Crystal record: YAgV2O6 (Pmn21)

The starting structure is that of NaYTi2O6 (Pmn21), with Ti replaced by V, and Na replaced by Ag.

Method
VASP relaxed the atoms and the lattice in PBE+U, with PBE PAW potentials (O, V_pv, Y_sv, Ag), a 520 eV cutoff, Gaussian smearing of 0.05 eV, U = 3.25 eV on V d and 3×4×4 k-points along the computed cell's own vectors. r2SCAN was run once at that geometry, with no U, from the same starting spins. The spins are collinear and spin–orbit coupling is left out, so no moment has an orbital part. An atom's moment is the part within a sphere round it, so the atoms' moments needn't add up to the cell's. In a test, such moments on V to Ni lay typically 0.2 to 0.4 μB from measured ordered moments. In a test, a search of spin orders like the one below ended with antiparallel spins for three in four known antiferromagnets, and with parallel ones for seven in eight ferromagnets.

Computing times, on virtual CPUs of a shared Intel Xeon server
Method | k-points | Work | Runs | Total CPU time
PBE+U (VASP) | 3×4×4 | 1 cell of 20 atoms, relaxed | 7 | 3.2 h
r2SCAN (VASP) | 3×4×4 | 1 cell of 20 atoms, fixed geometry | 1 | 46 min
A total includes any relaxation, mostly from another method's geometry, and further runs for band edges, spin states, other properties or references, whose cells and meshes can differ.

The PBE+U formation energy is against the pure elements, each relaxed by the same method but with no U on V. It includes the fitted corrections of Wang et al. (2021) that the Materials Project uses: −0.687 eV for each O and −1.700 eV for each V. In a test on known compounds, such values lay typically 0.05 eV per atom from measured enthalpies, and over 0.18 in one case of ten. It doesn't show whether the crystal is stable against other compounds.

Results
Net spin moment of the 20-atom cell: PBE+U gives 0.00 μB, r2SCAN gives 0.00 μB
Formation energy: PBE+U gives −2.480 eV/atom
Volume: PBE+U gives 11.35 Å³ per atom

In PBE+U the state given has antiparallel spins that cancel, and a gap at the computed k-points. Its spins started with sizes of 3 μB on V. The crystal was first relaxed from a start with parallel spins, and two other patterns of signs were then tried at that geometry. The lower lay 10 meV per atom of V below the first state, so it was relaxed in its turn and is the one given. The first had parallel spins, with a net moment of 4.00 μB for this cell. So small a difference leaves the true order open. The relaxation kept the symmetry of the atoms and their starting spins. Any distortions of under 0.02 Å were then averaged out.

Structure
The crystal is orthorhombic (Pmn21). Its 20-atom cell in JSON:
{"lattice_angstrom": [[7.7695, 0.0, 0.0], [0.0, 5.5323, 0.0], [0.0, 0.0, 5.2803]], "species": ["O", "O", "O", "O", "O", "O", "O", "O", "O", "O", "O", "O", "V", "V", "V", "V", "Y", "Y", "Ag", "Ag"], "fractional": [[0.5, 0.7706, 0.9326], [0.5, 0.2799, 0.6021], [0.0, 0.7201, 0.1021], [0.0, 0.2294, 0.4326], [0.2996, 0.4325, 0.1987], [0.7179, 0.9549, 0.2717], [0.7821, 0.0451, 0.7717], [0.2004, 0.5675, 0.6987], [0.2179, 0.0451, 0.7717], [0.7996, 0.5675, 0.6987], [0.7004, 0.4325, 0.1987], [0.2821, 0.9549, 0.2717], [0.2488, 0.2688, 0.5092], [0.7488, 0.7312, 0.0092], [0.7512, 0.2688, 0.5092], [0.2512, 0.7312, 0.0092], [0.5, 0.1763, 0.0091], [0.0, 0.8237, 0.5091], [0.5, 0.7414, 0.4971], [0.0, 0.2586, 0.9971]]}

Spin moments in μB, in the same order of atoms:
PBE+U: 0.00 0.00 0.00 0.00 −0.03 0.05 0.05 −0.03 −0.05 0.03 0.03 −0.05 1.02 −1.02 −1.02 1.02 0.00 0.00 0.00 0.00
r2SCAN: 0.00 0.00 0.00 0.00 −0.04 0.06 0.06 −0.04 −0.06 0.04 0.04 −0.06 0.99 −0.99 −0.99 0.99 0.00 0.00 0.00 0.00